Crystal record: AlHfNbO6 (P42nm)

AlHfNbO6 was built from AlTiNbO6 (P42nm; itself made from AlTiTaO6 by substitution) by replacing Ti by Hf.

Method
Structure relaxed by PBEsol in the program GPAW. Also run on that structure: the hybrid HSE06 (VASP). Relaxed separately: the machine-learned potential MACE-MPA-0.

Computing times, on virtual CPUs of a shared server
Method | k-points | One run
PBEsol (GPAW) | 5×5×3 | 3.6 min on 2 CPUs
r2SCAN (VASP) | 5×5×3 | not given
HSE06 (VASP) | 3×3×2 | not given
MACE-MPA-0 | n/a | under 1 s on 1 CPU
One run is the wall time to compute the 18-atom cell from scratch, at fixed geometry with those k-points, plus any analysis of its bands, orbitals and charges, which differs between methods.

Properties
Property | Method and value
Band gap (eV) | PBEsol gives 2.40, HSE06 gives 3.94
Formation energy (eV/atom) | PBEsol gives −3.056, MACE-MPA-0 gives −3.151
Volume per atom (Å³) | PBEsol gives 11.02, MACE-MPA-0 gives 11.35
Bulk modulus (GPa) | MACE-MPA-0 gives 198
Harmonic-mean electron mass (m_e) | PBEsol gives 1.134

In PBEsol the gap is direct; the valence edge is mainly O p; the conduction edge is mainly Nb d.

Stability
At 0 K, MACE-MPA-0 finds no imaginary vibration in a supercell of 72 atoms.

Structure
The crystal is tetragonal (P42nm). Its primitive cell in POSCAR format:
AlHfNbO6
1.0
3.2979 0 3.2979
3.2979 0 -3.2979
0 9.1161 0
O Al Hf Nb
12 2 2 2
Direct
0.2032 0.7968 0.1756
0.1863 0.8137 0.505
0.1978 0.8022 0.8223
0.7968 0.2032 0.1756
0.8137 0.1863 0.505
0.8022 0.1978 0.8223
0.3022 0.3022 0.3223
0.2968 0.2968 0.6756
0.3137 0.3137 0.005
0.6978 0.6978 0.3223
0.7032 0.7032 0.6756
0.6863 0.6863 0.005
0.5 0.5 0.1658
0 0 0.6658
0.5 0.5 0.4967
0 0 0.9967
0.5 0.5 0.8317
0 0 0.3317